Relaxed structures: InGa4P5

In InGa4P5, every P atom was replaced by N, As or Sb. Each began in the structure of InGa4P5, and the atoms and the lattice relaxed within its symmetry.

InGa4P5 (I-4), relaxed in r2SCAN:
{"group": "I-4", "cell": {"a": 8.755, "c": 5.544}, "sites": [["Ga", "8g", 0.0995, 0.3037, 0.0009], ["In", "2b", 0, 0, 0.5], ["P", "2d", 0, 0.5, 0.75], ["P", "8g", 0.1061, 0.7903, 0.2331]]}

InGa4P5 (I-4), relaxed in r2SCAN+rVV10:
{"group": "I-4", "cell": {"a": 8.728, "c": 5.528}, "sites": [["Ga", "8g", 0.0996, 0.3038, 0.0008], ["In", "2b", 0, 0, 0.5], ["P", "2d", 0, 0.5, 0.75], ["P", "8g", 0.1061, 0.7903, 0.2329]]}

InGa4N5 (I-4), relaxed in r2SCAN:
{"group": "I-4", "cell": {"a": 7.256, "c": 4.603}, "sites": [["Ga", "8g", 0.0986, 0.3041, 0.0013], ["In", "2b", 0, 0, 0.5], ["N", "2d", 0, 0.5, 0.75], ["N", "8g", 0.1088, 0.7869, 0.228]]}

InGa4As5 (I-4), relaxed in r2SCAN:
{"group": "I-4", "cell": {"a": 9.092, "c": 5.757}, "sites": [["As", "2d", 0, 0.5, 0.75], ["As", "8g", 0.1057, 0.791, 0.2339], ["Ga", "8g", 0.0997, 0.3037, 0.0009], ["In", "2b", 0, 0, 0.5]]}

InGa4Sb5 (I-4), relaxed in r2SCAN:
{"group": "I-4", "cell": {"a": 9.824, "c": 6.218}, "sites": [["Ga", "8g", 0.0999, 0.3035, 0.0007], ["In", "2b", 0, 0, 0.5], ["Sb", "2d", 0, 0.5, 0.75], ["Sb", "8g", 0.1049, 0.7921, 0.2355]]}

InGa4Sb5 (I-4), relaxed in r2SCAN+rVV10:
{"group": "I-4", "cell": {"a": 9.777, "c": 6.189}, "sites": [["Ga", "8g", 0.1001, 0.3037, 0.0007], ["In", "2b", 0, 0, 0.5], ["Sb", "2d", 0, 0.5, 0.75], ["Sb", "8g", 0.1049, 0.792, 0.2351]]}

InGa4As5 (I-4), held on the lattice of InGa4P5, relaxed in r2SCAN:
{"group": "I-4", "cell": {"a": 8.755, "c": 5.544}, "sites": [["As", "2d", 0, 0.5, 0.75], ["As", "8g", 0.1057, 0.7906, 0.232], ["Ga", "8g", 0.1004, 0.3045, 0.0004], ["In", "2b", 0, 0, 0.5]]}

InGa4As5 (I-4), held on the lattice of InGa4P5, relaxed in PBEsol:
{"group": "I-4", "cell": {"a": 8.729, "c": 5.527}, "sites": [["As", "2d", 0, 0.5, 0.75], ["As", "8g", 0.1054, 0.7907, 0.2316], ["Ga", "8g", 0.1008, 0.3047, 0.0003], ["In", "2b", 0, 0, 0.5]]}
